Relaxed structures: ScZrGa2

Films of ScZrGa2 with (110) faces were cut to different thicknesses. Each has the bulk's composition, and bare surfaces. Indices refer to the conventional cell of the ordered crystal (Pmmm). On the tetragonal axes of the simpler crystal in which Sc and Zr aren't told apart, (110) is of the type {101}. The in-plane lattice was held at the bulk's, and all atoms relaxed.

The (110) surface of ScZrGa2 (Pmmm), 4.8 Å film, relaxed in PBEsol (VASP):
8
Lattice="6.0551 0 0 0 4.9671 0 0 0 15.4061" pbc="T T F"
Sc 0 0.548 6.441
Zr 3.028 0.518 6.496
Ga 1.548 2.988 6.554
Ga 4.507 2.988 6.554
Ga 1.548 1.348 8.853
Ga 4.507 1.348 8.853
Zr 3.028 3.818 8.91
Sc 0 3.788 8.965

The (110) surface of ScZrGa2 (Pmmm), 7.2 Å film, relaxed in PBEsol (VASP):
12
Lattice="6.0551 0 0 0 4.9671 0 0 0 17.8122" pbc="T T F"
Sc 0 0.588 6.403
Ga 1.515 2.99 6.456
Ga 4.54 2.99 6.456
Zr 3.028 0.598 6.739
Ga 1.369 1.236 8.906
Ga 4.686 1.236 8.906
Sc 0 3.719 8.906
Zr 3.028 3.719 8.906
Zr 3.028 1.873 11.073
Sc 0 1.884 11.41
Ga 1.515 4.448 11.357
Ga 4.54 4.448 11.357

The (110) surface of ScZrGa2 (Pmmm), 9.6 Å film, relaxed in PBEsol (VASP):
16
Lattice="6.0551 0 0 0 4.9671 0 0 0 20.2184" pbc="T T F"
Sc 0 0.636 6.405
Ga 1.572 3.042 6.458
Ga 4.483 3.042 6.458
Zr 3.028 0.618 6.638
Ga 1.432 1.282 8.853
Ga 4.624 1.282 8.853
Sc 0 3.773 8.91
Zr 3.028 3.771 8.997
Zr 3.028 1.802 11.222
Sc 0 1.8 11.308
Ga 1.432 4.291 11.366
Ga 4.624 4.291 11.366
Zr 3.028 4.954 13.58
Ga 1.572 2.531 13.76
Ga 4.483 2.531 13.76
Sc 0 4.936 13.814
